Relaxed structures: MgSnZnSe3

In MgSnZnSe3, every Sn atom was replaced by Ge or Pb. Each began in the structure of MgSnZnSe3, and the atoms and the lattice relaxed within its symmetry.

MgSnZnSe3 (P3m1), unstable to distortion according to a learned potential, relaxed in r2SCAN (VASP):
{"group": "P3m1", "cell": {"a": 3.953, "c": 9.831}, "sites": [["Mg", "1b", "1/3", "2/3", 0.3198], ["Se", "1a", 0, 0, 0.4758], ["Se", "1b", "1/3", "2/3", 0.8644], ["Se", "1c", "2/3", "1/3", 0.1613], ["Sn", "1c", "2/3", "1/3", 0.6704], ["Zn", "1a", 0, 0, 0.0082]]}

MgGeZnSe3 (P3m1), unstable to distortion according to a learned potential, relaxed in PBEsol (VASP):
{"group": "P3m1", "cell": {"a": 3.856, "c": 9.397}, "sites": [["Ge", "1c", "2/3", "1/3", 0.6718], ["Mg", "1b", "1/3", "2/3", 0.3273], ["Se", "1a", 0, 0, 0.4949], ["Se", "1b", "1/3", "2/3", 0.8469], ["Se", "1c", "2/3", "1/3", 0.1579], ["Zn", "1a", 0, 0, 0.0011]]}

MgPbZnSe3 (P3m1), unstable to distortion according to a learned potential, relaxed in r2SCAN (VASP):
{"group": "P3m1", "cell": {"a": 3.97, "c": 9.973}, "sites": [["Mg", "1b", "1/3", "2/3", 0.3178], ["Pb", "1c", "2/3", "1/3", 0.6692], ["Se", "1a", 0, 0, 0.4696], ["Se", "1b", "1/3", "2/3", 0.8717], ["Se", "1c", "2/3", "1/3", 0.1619], ["Zn", "1a", 0, 0, 0.0097]]}

MgPbZnSe3 (P3m1), unstable to distortion according to a learned potential, relaxed in PBEsol (VASP):
{"group": "P3m1", "cell": {"a": 3.943, "c": 9.875}, "sites": [["Mg", "1b", "1/3", "2/3", 0.3187], ["Pb", "1c", "2/3", "1/3", 0.6704], ["Se", "1a", 0, 0, 0.4701], ["Se", "1b", "1/3", "2/3", 0.8714], ["Se", "1c", "2/3", "1/3", 0.1591], ["Zn", "1a", 0, 0, 0.0103]]}

MgGeZnSe3 (P3m1), held on the lattice of MgSnZnSe3, relaxed in r2SCAN (VASP) (doubtful):
{"group": "P3m1", "cell": {"a": 3.953, "c": 9.83}, "sites": [["Ge", "1c", "2/3", "1/3", 0.6716], ["Mg", "1b", "1/3", "2/3", 0.3287], ["Se", "1a", 0, 0, 0.4914], ["Se", "1b", "1/3", "2/3", 0.8465], ["Se", "1c", "2/3", "1/3", 0.1585], ["Zn", "1a", 0, 0, 0.0033]]}

MgGeZnSe3 (P3m1), held on the lattice of MgSnZnSe3, relaxed in PBEsol (VASP):
{"group": "P3m1", "cell": {"a": 3.928, "c": 9.725}, "sites": [["Ge", "1c", "2/3", "1/3", 0.6721], ["Mg", "1b", "1/3", "2/3", 0.3281], ["Se", "1a", 0, 0, 0.4947], ["Se", "1b", "1/3", "2/3", 0.8468], ["Se", "1c", "2/3", "1/3", 0.1567], ["Zn", "1a", 0, 0, 0.0017]]}
